Computed properties of TaAl6 (C2/m)

This crystal was derived from TiAl6 (C2/m; itself made from Al by substitution) by replacing Ti by Ta.

The geometry is from PBEsol (420 eV cutoff) under symmetry constraints. Values from the hybrid HSE06 and the machine-learned potential PET-OMAD-S follow a separate relaxation.

Computing times, on virtual CPUs of a shared AMD EPYC server
Method | k-points | One run
PBEsol | 15×15×5 | 66 s on 1 CPU
r2SCAN | 15×15×5 | 45 s on 1 CPU
HSE06 | 12×12×4 | 68 s on 6 CPUs
PET-OMAD-S | n/a | under 1 s on 1 CPU
One run is the wall time to compute the 7-atom cell from scratch, at fixed geometry with those k-points, plus any analysis of its bands, orbitals and charges, which differs between methods.

HSE06 tends to make a metal's bands too wide and its moments too large, so a GGA is often nearer to measurement. The density of states is a broadened average over interpolated bands, and can be 20% or more from the value at the Fermi level itself.

Property | PBEsol | HSE06 | PET-OMAD-S
Formation energy (eV/atom) | −0.073 | −0.092 | −0.088
Volume per atom (Å³) | 16.34 | 16.53 | 16.35
Bulk modulus (GPa) | 102 | 102 | 96
Density of states at E_F (states/eV per atom) | 0.47 | 0.36 | n/a
Shear modulus (GPa) | 43 | 37 | 46
Debye temperature from elasticity (K) | 388 | 358 | 398
Highest phonon at Γ (cm⁻¹) | 332 | n/a | 348

It has no band gap in PBEsol, and the states at the Fermi level are mainly Al p and Ta d. It has none in HSE06 either. The force field EAM disagrees on the shear modulus, giving 19 GPa.

At 0 K, PBEsol finds no imaginary vibration at the zone centre.

Monoclinic, C2/m (No. 12), with a = 9.582 Å, b = 2.838 Å, c = 8.542 Å, β = 99.9°
Al 4i (0.360, 0, 0.429), 4i (0.079, 0, 0.282), 4i (0.794, 0, 0.137)
Ta 2b (0, 1/2, 0)